Relaxed structures: Na2Te3Mo3O16

One point defect at a time was put into Na2Te3Mo3O16: O vacancy (site 3 of 8); O vacancy (site 8 of 8); Na interstitial. The perfect cell has 24 atoms. Its lattice was held, and the atoms relaxed.

Na2Te3Mo3O16 (C2), relaxed in HSE06:
{"group": "C2", "cell": {"a": 10.474, "b": 11.428, "c": 7.332, "beta": 127.84}, "sites": [["Mo", "2a", 0, 0.5156, 0], ["Mo", "4c", 0.2252, 0.6733, 0.4761], ["Na", "2a", 0, 0.0091, 0], ["Na", "2b", 0, 0.4181, 0.5], ["O", "4c", 0.0287, 0.6681, 0.8406], ["O", "4c", 0.0522, 0.4242, 0.8702], ["O", "4c", 0.0696, 0.1791, 0.33], ["O", "4c", 0.0987, 0.8995, 0.8415], ["O", "4c", 0.1597, 0.808, 0.5666], ["O", "4c", 0.1866, 0.5723, 0.6076], ["O", "4c", 0.2121, 0.5633, 0.2616], ["O", "4c", 0.2382, 0.8015, 0.2628], ["Te", "2b", 0, 0.9176, 0.5], ["Te", "4c", 0.217, 0.7614, 0.0013]]}

A neutral O vacancy (site 3 of 8) in Na2Te3Mo3O16 (C2), 24-atom cell, spin-polarized, relaxed in HSE06:
23
Lattice="-4.5212 0 5.7716 5.237 -5.7138 0.0216 5.237 5.7138 0.0216" pbc="T T T"
Te 2.965 2.875 0.074
Te 2.756 -2.328 0.241
O 3.527 4.511 0.837
O 3.911 -0.967 0.899
O 4.375 1.966 0.918
O 6.314 0.69 1.577
O 1.599 -2.198 1.664
O 0.21 1.333 1.842
O 1.824 3.397 2.486
Mo 5.601 1.926 2.78
Te 3.109 4.711 2.864
Na 2.992 -0.778 3.111
O 4.559 3.564 3.269
Mo 0.504 2.072 3.352
O 4.512 0.876 3.585
O 1.621 -3.772 3.907
O 4.567 -2.313 4.221
O -0.546 0.77 4.432
O 1.802 1.544 4.575
O 2.499 4.502 4.864
O 1.733 -1.103 5.121
Na 5.88 0.085 5.578
Mo 0.781 0.18 5.697

A neutral O vacancy (site 3 of 8) in Na2Te3Mo3O16 (C2), 24-atom cell, spin-polarized, relaxed in PBEsol:
23
Lattice="-4.4829 0 5.7327 5.1185 -5.6267 -0.0364 5.1185 5.6267 -0.0364" pbc="T T T"
Te 2.643 -2.438 0.105
Te 2.794 2.843 0.065
O 3.864 -1.05 0.794
O 3.489 4.484 0.775
O 4.237 1.88 0.903
O 1.523 -2.231 1.581
O 6.162 0.576 1.553
O 0.106 1.332 1.783
O 1.79 3.327 2.36
Mo 5.458 1.926 2.713
Te 3.021 4.76 2.771
Na 2.876 -0.758 2.945
O -0.644 -2.06 3.281
Mo 0.448 2.109 3.298
O 4.332 0.894 3.559
O 1.657 -3.748 3.876
O 4.389 -2.244 4.065
O -0.599 0.755 4.353
O 1.721 1.605 4.587
O 2.33 4.456 4.732
O 1.744 -1.085 4.997
Na 5.68 0.115 5.409
Mo 0.69 0.137 5.647

A neutral O vacancy (site 3 of 8) in Na2Te3Mo3O16 (C2), 24-atom cell, spin-polarized, relaxed in r2SCAN:
23
Lattice="-4.4932 0 5.7588 5.1904 -5.6419 0.0104 5.1904 5.6419 0.0104" pbc="T T T"
Te 2.898 2.844 0.089
Te 2.715 -2.357 0.209
O 3.51 4.489 0.828
O 3.902 -1.002 0.889
O 4.337 1.93 0.917
O 1.568 -2.181 1.649
O 6.274 0.635 1.574
O 0.146 1.331 1.801
O 1.808 3.372 2.454
Mo 5.556 1.909 2.774
Te 3.082 4.722 2.847
Na 2.944 -0.77 3.067
Mo 0.478 2.073 3.325
O 4.534 3.553 3.277
O 4.443 0.859 3.591
O 1.651 -3.756 3.912
O 4.497 -2.257 4.193
O -0.561 0.743 4.413
O 1.788 1.542 4.56
O 2.448 4.46 4.843
O 1.76 -1.125 5.077
Na 5.803 0.105 5.519
Mo 0.773 0.15 5.681

A neutral O vacancy (site 8 of 8) in Na2Te3Mo3O16 (C2), 24-atom cell, relaxed in HSE06:
23
Lattice="-4.5212 0 5.7716 5.237 -5.7138 0.0216 5.237 5.7138 0.0216" pbc="T T T"
Te 7.357 2.968 0.147
O 8.645 -1.161 0.927
O 4.081 -0.834 0.855
O 4.214 1.945 0.993
O 6.276 0.757 1.496
O 4.485 -3.742 1.959
O 1.499 0.698 2.306
O 1.609 3.427 2.511
Mo 5.427 2.038 2.705
Te 2.911 4.747 2.935
Na 3.162 -0.855 3.046
Mo 0.527 1.891 3.054
O 4.371 3.563 3.19
O 1.642 -3.197 3.408
O 4.771 0.862 3.757
O 4.643 -2.302 4.303
O -0.377 0.661 4.295
O 1.673 1.837 4.858
O 2.395 4.552 4.855
O 1.814 -0.955 5.084
Mo 0.695 0.137 5.787
Na 5.806 0.119 5.791
Te -1.583 2.968 5.771

A neutral O vacancy (site 8 of 8) in Na2Te3Mo3O16 (C2), 24-atom cell, relaxed in PBEsol:
23
Lattice="-4.4829 0 5.7327 5.1185 -5.6267 -0.0364 5.1185 5.6267 -0.0364" pbc="T T T"
Na 5.058 -5.435 0.034
Te 7.293 2.914 0.067
O 8.487 -1.093 0.821
O 3.918 -0.918 0.76
O 4.125 1.879 0.943
O 6.165 0.665 1.44
O 4.215 -3.67 1.838
O 1.373 0.67 2.172
O 1.523 3.402 2.407
Mo 5.306 2.012 2.638
Na 3.025 -0.81 2.937
Te 2.832 4.789 2.864
Mo 0.441 1.908 2.968
O 4.29 3.532 3.15
O 1.689 -3.2 3.407
O 4.62 0.829 3.695
O 4.483 -2.246 4.159
O -0.488 0.621 4.198
O 1.575 1.774 4.747
O 2.262 4.518 4.78
O 1.753 -1.007 4.974
Mo 0.603 0.102 5.688
Te -1.674 2.95 5.68

A neutral O vacancy (site 8 of 8) in Na2Te3Mo3O16 (C2), 24-atom cell, relaxed in r2SCAN:
23
Lattice="-4.4932 0 5.7588 5.1904 -5.6419 0.0104 5.1904 5.6419 0.0104" pbc="T T T"
Na 5.078 -5.449 0.039
Te 7.33 2.939 0.128
O 4.014 -0.884 0.844
O 8.581 -1.111 0.905
O 4.178 1.907 0.987
O 6.238 0.7 1.487
O 4.384 -3.701 1.919
O 1.471 0.668 2.253
O 1.579 3.416 2.485
Mo 5.382 2.016 2.7
Te 2.885 4.764 2.917
Na 3.107 -0.862 3.017
Mo 0.505 1.882 3.023
O 4.348 3.552 3.19
O 1.677 -3.189 3.42
O 4.702 0.826 3.746
O 4.585 -2.262 4.27
O -0.408 0.628 4.267
O 1.656 1.801 4.822
O 2.35 4.536 4.843
O 1.81 -0.995 5.043
Te -1.611 2.941 5.75
Mo 0.673 0.103 5.764

A neutral Na interstitial in Na2Te3Mo3O16 (C2), 24-atom cell, spin-polarized, relaxed in HSE06:
25
Lattice="-4.5212 0 5.7716 5.237 -5.7138 0.0216 5.237 5.7138 0.0216" pbc="T T T"
Te 3.043 2.939 0.05
Mo 5.367 0.214 0.083
Te 7.452 3.08 0.094
O 4.183 -0.856 0.755
O 4.298 1.885 0.949
O 3.566 4.481 1.02
O 6.385 0.65 1.545
O 1.241 -2.228 1.578
O 4.568 -3.6 1.929
O 1.601 0.85 2.31
O 1.66 3.528 2.594
Mo 5.451 1.985 2.79
Na 2.981 -0.973 2.906
Te 3.061 4.77 2.996
Mo 0.582 1.96 3.077
O 4.385 0.795 3.452
O 4.343 3.526 3.605
O 1.553 -3.646 3.925
O 4.692 -2.242 4.343
O -0.252 0.756 4.293
O -2.847 -1.076 4.925
O 1.779 1.934 4.913
O 1.93 -0.873 5.054
Na 5.562 -0.207 5.196
Na 0.691 -2.734 5.716
